Relaxed structures: NbN

Superlattices of NbN and TaN were built with (001) interfaces. Each has n planes of Nb and then n of Ta, and n was varied. Each stands free: its atoms and lattice relaxed, so the two kinds of layer share one in-plane lattice. The two pure crystals are given unstrained, in the same structure.

TaNbN2 (Imm2), 1 + 1 superlattice, relaxed in PBE (VASP):
{"group": "Imm2", "cell": {"a": 2.913, "b": 2.915, "c": 10.314}, "sites": [["N", "2a", 0, 0, 0.9197], ["N", "2b", 0, 0.5, 0.166], ["Nb", "2b", 0, 0.5, 0.7491], ["Ta", "2a", 0, 0, 0.4999]]}

TaNbN2 (Pmm2), 2 + 2 superlattice, relaxed in PBE (VASP):
{"group": "Pmm2", "cell": {"a": 2.913, "b": 2.914, "c": 10.314}, "sites": [["N", "1a", 0, 0, 0.0843], ["N", "1b", 0, 0.5, 0.3319], ["N", "1c", 0.5, 0, 0.8323], ["N", "1d", 0.5, 0.5, 0.58], ["Nb", "1b", 0, 0.5, 0.751], ["Nb", "1d", 0.5, 0.5, 0.0008], ["Ta", "1a", 0, 0, 0.5002], ["Ta", "1c", 0.5, 0, 0.25]]}

TaNbN2 (Imm2), 3 + 3 superlattice, relaxed in PBE (VASP):
{"group": "Imm2", "cell": {"a": 2.913, "b": 2.914, "c": 30.94}, "sites": [["N", "2a", 0, 0, 0.306], ["N", "2a", 0, 0, 0.64], ["N", "2a", 0, 0, 0.9725], ["N", "2b", 0, 0.5, 0.0559], ["N", "2b", 0, 0.5, 0.3885], ["N", "2b", 0, 0.5, 0.7228], ["Nb", "2a", 0, 0, 0.4997], ["Nb", "2b", 0, 0.5, 0.583], ["Nb", "2b", 0, 0.5, 0.9164], ["Ta", "2a", 0, 0, 0.1666], ["Ta", "2a", 0, 0, 0.8333], ["Ta", "2b", 0, 0.5, 0.2499]]}

TaNbN2 (Pmm2), 4 + 4 superlattice, relaxed in PBE (VASP):
{"group": "Pmm2", "cell": {"a": 2.913, "b": 2.914, "c": 20.627}, "sites": [["N", "1a", 0, 0, 0.0412], ["N", "1a", 0, 0, 0.5409], ["N", "1b", 0, 0.5, 0.1663], ["N", "1b", 0, 0.5, 0.6657], ["N", "1c", 0.5, 0, 0.4161], ["N", "1c", 0.5, 0, 0.916], ["N", "1d", 0.5, 0.5, 0.2923], ["N", "1d", 0.5, 0.5, 0.7899], ["Nb", "1a", 0, 0, 0.2505], ["Nb", "1b", 0, 0.5, 0.8754], ["Nb", "1c", 0.5, 0, 0.1255], ["Nb", "1d", 0.5, 0.5, 0.0003], ["Ta", "1a", 0, 0, 0.75], ["Ta", "1b", 0, 0.5, 0.3752], ["Ta", "1c", 0.5, 0, 0.625], ["Ta", "1d", 0.5, 0.5, 0.5002]]}
